Computed properties of MnBiS2Cl (C2/m)

The starting structure is that of MnSbSe2I (C2/m), with Se replaced by S and Sb replaced by Bi and I replaced by Cl.

Method
We optimised the atoms and lattice with plane-wave PBEsol in GPAW, keeping the symmetry. We then ran BLYP+U (VASP; U = 4.5 eV on Mn d) and SCAN (VASP) on the result. For comparison we relaxed it with the machine-learned potential SevenNet-0.

Computing times, on virtual CPUs of a shared server
Method | k-points | One run
PBEsol (GPAW) | 7×7×3 | 2.6 min on 8 CPUs
BLYP+U (VASP) | 7×7×3 | not given
SCAN (VASP) | 7×7×3 | not given
SevenNet-0 | n/a | under 1 s on 1 CPU
One run is the wall time to compute the 10-atom cell from scratch, at fixed geometry with those k-points, plus any analysis of its bands, orbitals and charges, which differs between methods.

Spin-orbit coupling is left out of the properties listed below, though the crystal holds Bi. The formation energy's elemental references include antiferromagnetic fcc Mn and the S8 molecule. The spins were started parallel, and another order may lie lower.

Structure
Monoclinic, C2/m (No. 12), with a = 12.249 Å, b = 3.834 Å, c = 9.183 Å, β = 90.1°
S 4i (0.0717, 0, 0.251), 4i (0.3641, 0, 0.446)
Cl 4i (0.3681, 0, 0.062)
Mn 2a (0, 0, 0), 2c (0, 0, 1/2)
Bi 4i (0.2765, 0, 0.708)

Bi has 5 S at 2.63 to 2.94 Å.

Properties
Band gap (eV): PBEsol gives 0.19, BLYP+U gives 1.52, SCAN gives 1.10
Formation energy (eV/atom): PBEsol gives −0.617, SevenNet-0 gives −0.663
Spin moment per atom (μB): PBEsol gives 1.00, BLYP+U gives 1.00, SCAN gives 1.00
Volume per atom (Å³): PBEsol gives 21.56, SevenNet-0 gives 22.86
Bulk modulus (GPa): SevenNet-0 gives 35
Harmonic-mean electron mass (m_e): BLYP+U gives 0.469, SCAN gives 0.543
Harmonic-mean hole mass (m_e): BLYP+U gives 0.72, SCAN gives 0.61

The PBEsol gap is so narrow that the bands may be crossed or inverted.

Stability
At 0 K, SevenNet-0 finds no imaginary vibration in a supercell of 40 atoms.